Monoclinic IrCo2AgAl4 from first principles

IrCo2AgAl4 was modelled from IrCo2NiAl4 (R-3m) by replacing Ni by Ag, then rearranging the Ag and Ir atoms into a pattern of space group C2/m.

Method
Structure relaxed by PBEsol in our DFT code. Also run on that structure: the hybrid HSE06 (our DFT code) and the hybrid HISS (our DFT code). Relaxed separately: the machine-learned potential MACE-MPA-0.

Computing times, on virtual CPUs of a shared AMD EPYC server
Method | k-points | One run
PBEsol (our DFT code) | 5×5×5 | 61 s on 2 CPUs
r2SCAN (VASP) | 5×5×5 | not given
HISS (our DFT code) | 5×5×5 | 2.1 min on 12 CPUs
HSE06 (our DFT code) | 5×5×5 | 2.1 min on 12 CPUs
MACE-MPA-0 | n/a | under 1 s on 1 CPU
One run is the wall time to compute the 24-atom cell from scratch, at fixed geometry with those k-points, plus any analysis of its bands, orbitals and charges, which differs between methods.

The properties listed below are for a state with no moment on Co. HSE06 tends to make a metal's bands too wide and its moments too large, so a GGA is often nearer to measurement. HISS tends to make a metal's bands too wide and its moments too large, so a GGA is often nearer to measurement. HISS is a doubly range-separated hybrid on PBE, with exact exchange only at middle range. The density of states is a broadened average over interpolated bands, and can be 20% or more from the value at the Fermi level itself.

Structure
The crystal is monoclinic, C2/m (No. 12), with a = 7.344 Å, b = 12.392 Å, c = 7.328 Å, β = 111.3°. Its sites are Al 8j (0.370, 0.1686, 0.121), 4i (0.116, 0, 0.875), 8j (0.121, 0.1642, 0.370), 4i (0.367, 0, 0.624); Co 8j (0.253, 0.3345, 0.249), 4i (0.248, 0, 0.246); Ag 4h (0, 0.3350, 1/2), 2b (0, 1/2, 0); Ir 2c (0, 0, 1/2), 4g (0, 0.1695, 0).

Stability
At 0 K, MACE-MPA-0 finds no imaginary vibration at the zone centre.

Properties
Property | Method and value
Formation energy (eV/atom) | PBEsol gives −0.490, MACE-MPA-0 gives −0.482
Volume per atom (Å³) | PBEsol gives 12.94, MACE-MPA-0 gives 13.28
Bulk modulus (GPa) | MACE-MPA-0 gives 161
Density of states within 0.4 eV of E_F (states/eV per atom) | PBEsol gives 0.46, HSE06 gives 0.28, HISS gives 0.24

It has no band gap in PBEsol. It has none in HISS or HSE06 either.